Relaxed structures: Ga2Se2Te

Biaxial strain was applied to Ga2Se2Te in the (110) plane. Positive strain is tensile. The atoms and the rest of the lattice relaxed, so that the only stress is the imposed one.

Ga2Se2Te (I41md), relaxed in PBEsol+SOC (our DFT code):
{"group": "I4_1md", "cell": {"a": 7.266, "c": 10.703}, "sites": [["Ga", "8b", 0, 0.2252, 0.75], ["Se", "8b", 0, 0.2481, 0.9757], ["Te", "4a", 0, 0, 0.3491]]}

Ga2Se2Te (I41md), relaxed in TPSS (VASP):
{"group": "I4_1md", "cell": {"a": 7.378, "c": 10.945}, "sites": [["Ga", "8b", 0, 0.2257, 0.7502], ["Se", "8b", 0, 0.2512, 0.973], ["Te", "4a", 0, 0, 0.354]]}

Ga2Se2Te (I41md), relaxed in r2SCANh (our DFT code):
{"group": "I4_1md", "cell": {"a": 7.327, "c": 10.809}, "sites": [["Ga", "8b", 0, 0.2249, 0.7502], ["Se", "8b", 0, 0.2525, 0.9731], ["Te", "4a", 0, 0, 0.3538]]}

Ga2Se2Te (I41md), -1.5% biaxial strain in the (110) plane, relaxed in HSE06 (our DFT code):
{"group": "Fdd2", "cell": {"a": 10.251, "b": 10.522, "c": 10.739}, "sites": [["Ga", "16b", 0.1121, 0.113, 0.9998], ["Se", "16b", 0.1231, 0.1296, 0.2243], ["Te", "8a", 0, 0, 0.6022]]}

Ga2Se2Te (I41md), -1.5% biaxial strain in the (110) plane, relaxed in PBEsol (GPAW):
{"group": "Fdd2", "cell": {"a": 10.123, "b": 10.398, "c": 10.564}, "sites": [["Ga", "16b", 0.112, 0.1134, 0.9992], ["Se", "16b", 0.1194, 0.127, 0.2282], ["Te", "8a", 0, 0, 0.5956]]}

Ga2Se2Te (I41md), -1.5% biaxial strain in the (110) plane, relaxed in r2SCAN (our DFT code):
{"group": "Fdd2", "cell": {"a": 10.228, "b": 10.498, "c": 10.662}, "sites": [["Ga", "16b", 0.112, 0.1129, 0.9997], ["Se", "16b", 0.1226, 0.129, 0.2254], ["Te", "8a", 0, 0, 0.6003]]}

Ga2Se2Te (I41md), -1.5% biaxial strain in the (110) plane, relaxed in TPSS (VASP):
{"group": "Fdd2", "cell": {"a": 10.278, "b": 10.537, "c": 10.78}, "sites": [["Ga", "16b", 0.1125, 0.1131, 0.9998], ["Se", "16b", 0.1223, 0.1283, 0.2251], ["Te", "8a", 0, 0, 0.6008]]}

Ga2Se2Te (I41md), -1.5% biaxial strain in the (110) plane, relaxed in r2SCANh (our DFT code):
{"group": "Fdd2", "cell": {"a": 10.206, "b": 10.474, "c": 10.647}, "sites": [["Ga", "16b", 0.112, 0.1129, 0.9997], ["Se", "16b", 0.1228, 0.1291, 0.2251], ["Te", "8a", 0, 0, 0.6007]]}

Ga2Se2Te (I41md), -3% biaxial strain in the (110) plane, relaxed in HSE06 (our DFT code):
{"group": "Fdd2", "cell": {"a": 10.095, "b": 10.638, "c": 10.575}, "sites": [["Ga", "16b", 0.1116, 0.3866, 0.5007], ["Se", "16b", 0.1196, 0.3675, 0.2737], ["Te", "8a", 0, 0, 0.4009]]}

Ga2Se2Te (I41md), -3% biaxial strain in the (110) plane, relaxed in PBEsol (GPAW):
{"group": "Fdd2", "cell": {"a": 9.968, "b": 10.519, "c": 10.403}, "sites": [["Ga", "16b", 0.1112, 0.3859, 0.5013], ["Se", "16b", 0.1153, 0.3694, 0.2697], ["Te", "8a", 0, 0, 0.4076]]}

Ga2Se2Te (I41md), -3% biaxial strain in the (110) plane, relaxed in r2SCAN (our DFT code):
{"group": "Fdd2", "cell": {"a": 10.072, "b": 10.612, "c": 10.5}, "sites": [["Ga", "16b", 0.1115, 0.3867, 0.5008], ["Se", "16b", 0.1191, 0.3679, 0.2726], ["Te", "8a", 0, 0, 0.4027]]}

Ga2Se2Te (I41md), -3% biaxial strain in the (110) plane, relaxed in TPSS (VASP):
{"group": "Fdd2", "cell": {"a": 10.121, "b": 10.645, "c": 10.616}, "sites": [["Ga", "16b", 0.1107, 0.3852, 0.5007], ["Se", "16b", 0.1176, 0.3678, 0.2728], ["Te", "8a", 0, 0, 0.4025]]}

Ga2Se2Te (I41md), -3% biaxial strain in the (110) plane, relaxed in r2SCANh (our DFT code):
{"group": "Fdd2", "cell": {"a": 10.051, "b": 10.588, "c": 10.485}, "sites": [["Ga", "16b", 0.1116, 0.3868, 0.5008], ["Se", "16b", 0.1194, 0.368, 0.2728], ["Te", "8a", 0, 0, 0.4024]]}

Ga2Se2Te (I41md), -4.5% biaxial strain in the (110) plane, relaxed in HSE06 (our DFT code):
{"group": "Fdd2", "cell": {"a": 9.939, "b": 10.757, "c": 10.412}, "sites": [["Ga", "16b", 0.1112, 0.3863, 0.5012], ["Se", "16b", 0.116, 0.3644, 0.2716], ["Te", "8a", 0, 0, 0.4039]]}

Ga2Se2Te (I41md), -4.5% biaxial strain in the (110) plane, relaxed in PBEsol (GPAW):
{"group": "Fdd2", "cell": {"a": 9.814, "b": 10.644, "c": 10.242}, "sites": [["Ga", "16b", 0.1105, 0.3855, 0.5019], ["Se", "16b", 0.1112, 0.3659, 0.2675], ["Te", "8a", 0, 0, 0.4108]]}

Ga2Se2Te (I41md), -4.5% biaxial strain in the (110) plane, relaxed in r2SCAN (our DFT code):
{"group": "Fdd2", "cell": {"a": 9.917, "b": 10.732, "c": 10.337}, "sites": [["Ga", "16b", 0.111, 0.3863, 0.5013], ["Se", "16b", 0.1155, 0.3649, 0.2706], ["Te", "8a", 0, 0, 0.4057]]}

Ga2Se2Te (I41md), -4.5% biaxial strain in the (110) plane, relaxed in PBEsol+SOC (our DFT code):
{"group": "Fdd2", "cell": {"a": 9.811, "b": 10.635, "c": 10.22}, "sites": [["Ga", "16b", 0.1104, 0.3856, 0.5016], ["Se", "16b", 0.112, 0.3655, 0.268], ["Te", "8a", 0, 0, 0.4105]]}

Ga2Se2Te (I41md), -4.5% biaxial strain in the (110) plane, relaxed in TPSS (VASP):
{"group": "Fdd2", "cell": {"a": 9.965, "b": 10.753, "c": 10.452}, "sites": [["Ga", "16b", 0.1105, 0.3853, 0.5012], ["Se", "16b", 0.1142, 0.3652, 0.2708], ["Te", "8a", 0, 0, 0.4057]]}

Ga2Se2Te (I41md), -4.5% biaxial strain in the (110) plane, relaxed in r2SCANh (our DFT code):
{"group": "Fdd2", "cell": {"a": 9.895, "b": 10.706, "c": 10.323}, "sites": [["Ga", "16b", 0.1112, 0.3865, 0.5013], ["Se", "16b", 0.1158, 0.365, 0.2708], ["Te", "8a", 0, 0, 0.4054]]}

Ga2Se2Te (I41md), -4.5% biaxial strain in the (110) plane, relaxed in LDA (SIESTA):
{"group": "Fdd2", "cell": {"a": 9.739, "b": 10.582, "c": 10.094}, "sites": [["Ga", "16b", 0.1103, 0.385, 0.502], ["Se", "16b", 0.1099, 0.3658, 0.2653], ["Te", "8a", 0, 0, 0.4149]]}

Ga2Se2Te (I41md), -4.5% biaxial strain in the (110) plane, other dimensions held, relaxed in HSE06 (our DFT code):
{"group": "Fdd2", "cell": {"a": 9.939, "b": 10.407, "c": 10.412}, "sites": [["Ga", "16b", 0.1119, 0.1138, 0.9994], ["Se", "16b", 0.1174, 0.1297, 0.2289], ["Te", "8a", 0, 0, 0.5937]]}

Ga2Se2Te (I41md), -4.5% biaxial strain in the (110) plane, other dimensions held, relaxed in PBEsol (GPAW):
{"group": "Fdd2", "cell": {"a": 9.814, "b": 10.277, "c": 10.242}, "sites": [["Ga", "16b", 0.1112, 0.3849, 0.5011], ["Se", "16b", 0.1127, 0.3721, 0.2669], ["Te", "8a", 0, 0, 0.4136]]}

Ga2Se2Te (I41md), -4.5% biaxial strain in the (110) plane, other dimensions held, relaxed in r2SCAN (our DFT code):
{"group": "Fdd2", "cell": {"a": 9.917, "b": 10.384, "c": 10.337}, "sites": [["Ga", "16b", 0.1117, 0.3862, 0.5007], ["Se", "16b", 0.117, 0.3706, 0.2701], ["Te", "8a", 0, 0, 0.408]]}

Ga2Se2Te (I41md), -4.5% biaxial strain in the (110) plane, other dimensions held, relaxed in TPSS (VASP):
{"group": "Fdd2", "cell": {"a": 9.965, "b": 10.434, "c": 10.452}, "sites": [["Ga", "16b", 0.111, 0.1148, 0.9994], ["Se", "16b", 0.1154, 0.1294, 0.2297], ["Te", "8a", 0, 0, 0.5921]]}

Ga2Se2Te (I41md), -4.5% biaxial strain in the (110) plane, other dimensions held, relaxed in r2SCANh (our DFT code):
{"group": "Fdd2", "cell": {"a": 9.895, "b": 10.362, "c": 10.323}, "sites": [["Ga", "16b", 0.1119, 0.3864, 0.5006], ["Se", "16b", 0.1173, 0.3707, 0.2703], ["Te", "8a", 0, 0, 0.4076]]}
